Relaxed structures: Na2Li4InSb

Films of Na2Li4InSb with (10-10) faces were cut to different thicknesses. Each has the bulk's composition, and bare surfaces. Indices refer to the conventional cell of the ordered crystal (R-3m). The in-plane lattice was held at the bulk's, and all atoms relaxed.

The (10-10) surface of Na2Li4InSb (R-3m), 4.2 Å film, relaxed in PBEsol (GPAW):
24
Lattice="24.2064 0 0 0 4.808 0 0 0 15.7758" pbc="T T F"
Li 13.759 2.404 5.028
Na 9.358 2.404 5.807
In 16.191 2.404 6.396
Na 22.476 2.404 6.479
Li 19.2 2.404 6.716
Na 14.128 0 6.884
Li 1.728 2.404 6.992
Li 6.347 2.404 7.045
Sb 12.164 2.404 7.173
Li 17.46 0 7.31
Li 11.001 0 7.558
In 8.069 0 7.888
Sb 20.172 0 7.888
Li 5.136 0 8.218
Li 22.884 0 8.466
Sb 3.974 2.404 8.603
Li 9.791 2.404 8.731
Li 14.41 2.404 8.783
Na 2.009 0 8.892
Li 21.144 2.404 9.06
Na 17.868 2.404 9.296
In 24.153 2.404 9.38
Na 6.78 2.404 9.969
Li 2.379 2.404 10.747

The (10-10) surface of Na2Li4InSb (R-3m), 5.6 Å film, relaxed in PBEsol (GPAW):
32
Lattice="24.2064 0 0 0 4.808 0 0 0 17.1637" pbc="T T F"
Na 22.121 2.404 5.53
Na 13.628 0 6.228
Li 1.366 2.404 6.302
Li 19.036 2.404 6.478
Li 17.353 0 6.564
Sb 20.344 0 6.688
Sb 4.054 2.404 6.839
Li 6.877 2.404 6.761
Na 10.359 2.404 6.845
Li 23.062 0 7.473
Li 5.225 0 7.558
Na 2.283 0 7.675
In 16.772 2.404 8.155
In 8.188 0 8.287
Li 13.664 2.404 8.324
Li 21.064 2.404 8.291
Li 18.612 0 8.84
Li 11.212 0 8.873
In 24.088 2.404 8.877
In 15.504 0 9.009
Na 5.786 2.404 9.489
Li 2.844 2.404 9.605
Li 9.214 2.404 9.691
Sb 4.015 0 10.325
Na 21.916 0 10.319
Li 1.191 0 10.403
Sb 11.931 2.404 10.475
Li 14.922 2.404 10.6
Li 13.24 0 10.686
Li 6.702 0 10.862
Na 18.648 2.404 10.935
Na 10.154 0 11.634

The (10-10) surface of Na2Li4InSb (R-3m), 6.9 Å film, relaxed in PBEsol (GPAW):
40
Lattice="24.2064 0 0 0 4.808 0 0 0 18.5516" pbc="T T F"
Na 10.001 2.404 5.513
Na 22.363 2.404 5.959
Li 6.806 2.404 6.239
Li 5.283 0 6.427
Li 19.255 2.404 6.366
Li 13.319 2.404 6.808
In 16.167 2.404 6.83
Li 1.526 2.404 6.89
Sb 4.149 2.404 6.887
Li 17.88 0 7.102
Sb 20.64 0 7.055
In 8.274 0 7.185
Li 11.248 0 7.912
Li 23.291 0 7.94
Na 14.719 0 8.206
Na 2.902 0 8.273
Li 9.441 2.404 8.427
Li 21.077 2.404 8.7
Na 6.196 2.404 9.118
In 0 2.404 9.276
Sb 12.103 2.404 9.276
Na 18.01 2.404 9.434
Li 3.13 2.404 9.852
Li 14.765 2.404 10.125
Na 9.487 0 10.345
Na 21.304 0 10.278
Li 0.915 0 10.612
Li 12.958 0 10.64
Li 6.326 0 11.45
In 15.932 0 11.367
Sb 3.566 0 11.497
In 8.039 2.404 11.722
Li 10.888 2.404 11.743
Sb 20.057 2.404 11.665
Li 22.68 2.404 11.662
Li 18.923 0 12.124
Li 4.952 2.404 12.186
Li 17.4 2.404 12.313
Na 1.843 2.404 12.593
Na 14.205 2.404 13.038
